Relaxed structures: Li2NiO3

Films of Li2NiO3 with (010) faces were cut to different thicknesses. Each has the bulk's composition, and bare surfaces. The in-plane lattice was held at the bulk's, and all atoms relaxed.

Li2NiO3 (C2/m), relaxed in PBEsol:
{"group": "C2/m", "cell": {"a": 4.846, "b": 8.382, "c": 4.935, "beta": 109.32}, "sites": [["Li", "2a", 0, 0, 0], ["Li", "2d", 0, 0.5, 0.5], ["Li", "4g", 0, 0.3372, 0], ["Ni", "4h", 0, 0.1669, 0.5], ["O", "4i", 0.2185, 0, 0.7246], ["O", "8j", 0.247, 0.1787, 0.2783]]}

The (010) surface of Li2NiO3 (C2/m), 4.2 Å film, spin-polarized, relaxed in PBEsol:
12
Lattice="4.9351 0 0 -1.6033 4.5729 0 0 0 15.9962" pbc="T T F"
O 3.054 1.323 6.479
O 0.278 3.25 6.479
Li 0 0 6.638
Ni 1.666 2.286 6.723
Li 2.468 0 7.998
O 0.82 1.103 7.998
Li -0.802 2.286 7.998
O 2.512 3.47 7.998
Ni 1.666 2.286 9.273
Li 0 0 9.359
O 3.054 1.323 9.517
O 0.278 3.25 9.517

The (010) surface of Li2NiO3 (C2/m), 8.4 Å film, spin-polarized, relaxed in PBEsol:
24
Lattice="4.9351 0 0 -1.6033 4.5729 0 0 0 20.1873" pbc="T T F"
O 3.069 1.317 6.442
O 0.263 3.256 6.442
Li 0 0 6.712
Ni 1.666 2.286 6.707
Li 2.468 0 7.916
Li -0.802 2.286 7.872
O 0.867 1.224 8.037
O 2.465 3.349 8.037
Li 0 0 9.411
Ni 1.666 2.286 9.405
O 3.144 1.15 9.479
O 0.188 3.423 9.479
O 0.99 1.137 10.708
O 2.342 3.436 10.708
Ni 2.468 0 10.782
Li -0.802 2.286 10.776
O 3.267 1.063 12.15
O 0.065 3.51 12.15
Li 0 0 12.315
Li 1.666 2.286 12.272
Ni 2.468 0 13.48
Li -0.802 2.286 13.475
O 1.064 0.969 13.745
O 2.267 3.604 13.745

The (010) surface of Li2NiO3 (C2/m), 12.6 Å film, spin-polarized, relaxed in PBEsol:
36
Lattice="4.9351 0 0 -1.6033 4.5729 0 0 0 24.3785" pbc="T T F"
O 3.076 1.328 6.438
O 0.256 3.245 6.438
Li 0 0 6.706
Ni 1.666 2.286 6.703
Li 2.468 0 7.92
Li -0.802 2.286 7.896
O 0.873 1.223 8.036
O 2.459 3.35 8.036
Li 0 0 9.392
Ni 1.666 2.286 9.4
O 3.151 1.155 9.487
O 0.181 3.418 9.487
O 0.984 1.134 10.698
O 2.348 3.439 10.698
Ni 2.468 0 10.786
Li -0.802 2.286 10.812
Li 0 0 12.189
O 3.232 0.998 12.189
Li 1.666 2.286 12.189
O 0.1 3.575 12.189
Ni 2.468 0 13.592
Li -0.802 2.286 13.567
O 0.984 1.134 13.68
O 2.348 3.439 13.68
O 3.151 1.155 14.891
O 0.181 3.418 14.891
Li 0 0 14.986
Ni 1.666 2.286 14.979
O 0.873 1.223 16.342
O 2.459 3.35 16.342
Li 2.468 0 16.458
Li -0.802 2.286 16.482
Li 0 0 17.673
Ni 1.666 2.286 17.676
O 3.076 1.328 17.941
O 0.256 3.245 17.941
